Relaxed structures: Hf3Ti3Ge2Si

In Hf3Ti3Ge2Si, every Ti atom was replaced by Ni or Zr. Each began in the structure of Hf3Ti3Ge2Si, and the atoms and the lattice relaxed within its symmetry.

Hf3Ti3Ge2Si (P-62m), relaxed in PBEsol (VASP):
{"group": "P-62m", "cell": {"a": 6.968, "c": 3.655}, "sites": [["Ge", "2d", "1/3", "2/3", 0.5], ["Hf", "3f", 0, 0.4026, 0], ["Si", "1a", 0, 0, 0], ["Ti", "3g", 0, 0.7538, 0.5]]}

Hf3Ti3Ge2Si (P-62m), relaxed in BEEF-vdW (VASP):
{"group": "P-62m", "cell": {"a": 7.036, "c": 3.7}, "sites": [["Ge", "2d", "1/3", "2/3", 0.5], ["Hf", "3f", 0, 0.4021, 0], ["Si", "1a", 0, 0, 0], ["Ti", "3g", 0, 0.7548, 0.5]]}

Hf3Ni3Ge2Si (P-62m), relaxed in PBEsol (VASP):
{"group": "P-62m", "cell": {"a": 6.363, "c": 3.764}, "sites": [["Ge", "2d", "1/3", "2/3", 0.5], ["Hf", "3f", 0, 0.4165, 0], ["Ni", "3g", 0, 0.7598, 0.5], ["Si", "1a", 0, 0, 0]]}

Hf3Ni3Ge2Si (P-62m), relaxed in BEEF-vdW (VASP):
{"group": "P-62m", "cell": {"a": 6.465, "c": 3.799}, "sites": [["Ge", "2d", "1/3", "2/3", 0.5], ["Hf", "3f", 0, 0.4147, 0], ["Ni", "3g", 0, 0.759, 0.5], ["Si", "1a", 0, 0, 0]]}

Hf3Zr3Ge2Si (P-62m), relaxed in PBEsol (VASP):
{"group": "P-62m", "cell": {"a": 7.328, "c": 3.723}, "sites": [["Ge", "2d", "1/3", "2/3", 0.5], ["Hf", "3f", 0, 0.4011, 0], ["Si", "1a", 0, 0, 0], ["Zr", "3g", 0, 0.7445, 0.5]]}

Hf3Zr3Ge2Si (P-62m), relaxed in BEEF-vdW (VASP):
{"group": "P-62m", "cell": {"a": 7.409, "c": 3.762}, "sites": [["Ge", "2d", "1/3", "2/3", 0.5], ["Hf", "3f", 0, 0.4007, 0], ["Si", "1a", 0, 0, 0], ["Zr", "3g", 0, 0.7455, 0.5]]}

Hf3Ni3Ge2Si (P-62m), held on the lattice of Hf3Ti3Ge2Si, relaxed in r2SCAN (VASP):
{"group": "P-62m", "cell": {"a": 7.004, "c": 3.694}, "sites": [["Ge", "2d", "1/3", "2/3", 0.5], ["Hf", "3f", 0, 0.4024, 0], ["Ni", "3g", 0, 0.7541, 0.5], ["Si", "1a", 0, 0, 0]]}

Hf3Ni3Ge2Si (P-62m), held on the lattice of Hf3Ti3Ge2Si, relaxed in PBEsol (VASP):
{"group": "P-62m", "cell": {"a": 6.968, "c": 3.655}, "sites": [["Ge", "2d", "1/3", "2/3", 0.5], ["Hf", "3f", 0, 0.4034, 0], ["Ni", "3g", 0, 0.7524, 0.5], ["Si", "1a", 0, 0, 0]]}

Hf3Ni3Ge2Si (P-62m), held on the lattice of Hf3Ti3Ge2Si, relaxed in BEEF-vdW (VASP):
{"group": "P-62m", "cell": {"a": 7.036, "c": 3.7}, "sites": [["Ge", "2d", "1/3", "2/3", 0.5], ["Hf", "3f", 0, 0.4022, 0], ["Ni", "3g", 0, 0.7522, 0.5], ["Si", "1a", 0, 0, 0]]}
